Crystal record: TaV4C2N3 (R-3m)

This crystal was built from TaNb4C2N3 (R-3m; itself made from NbN by substitution) by replacing Nb by V.

We optimised the atoms and lattice with plane-wave PBEsol in VASP, keeping the symmetry. For comparison we relaxed it with the machine-learned potential PET-OMAD-S.

Computing times, on virtual CPUs of a shared server
Method | k-points | One run
PBEsol (VASP) | 12×12×12 | 2.8 min on 8 CPUs
PET-OMAD-S | n/a | under 1 s on 1 CPU
One run is the wall time to compute the 10-atom cell from scratch, at fixed geometry with those k-points, plus any analysis of its bands, orbitals and charges, which differs between methods.

A machine-learned potential finds that this structure, once disturbed, distorts and gains at least 6 meV per atom. The density of states is a broadened average over interpolated bands, and can be 20% or more from the value at the Fermi level itself. The formation energy's elemental references include diamond-cubic C.

The crystal is trigonal (R-3m). Its primitive cell in POSCAR format:
TaV4C2N3
1.0
2.9607 0 0
-1.4804 -2.5641 0
0 1.7094 -11.9352
C N V Ta
2 3 4 1
Direct
0.2958 0.5916 0.8873
0.7042 0.4084 0.1127
0.1033 0.2066 0.3099
0.5 0 0.5
0.8967 0.7934 0.6901
0.8021 0.6043 0.4064
0.1979 0.3957 0.5936
0.5974 0.1948 0.7922
0.4026 0.8052 0.2078
0 0 0

Property | Method and value
Formation energy (eV/atom) | PBEsol gives −0.920, PET-OMAD-S gives −0.934
Volume per atom (Å³) | PBEsol gives 9.06, PET-OMAD-S gives 9.04
Bulk modulus (GPa) | PET-OMAD-S gives 296
Density of states at E_F (states/eV per atom) | PBEsol gives 0.63

It has no band gap in PBEsol, and the states at the Fermi level are mainly V d.

At 0 K, PET-OMAD-S finds it unstable, with imaginary vibration in a supercell of 40 atoms (down to 142i cm⁻¹).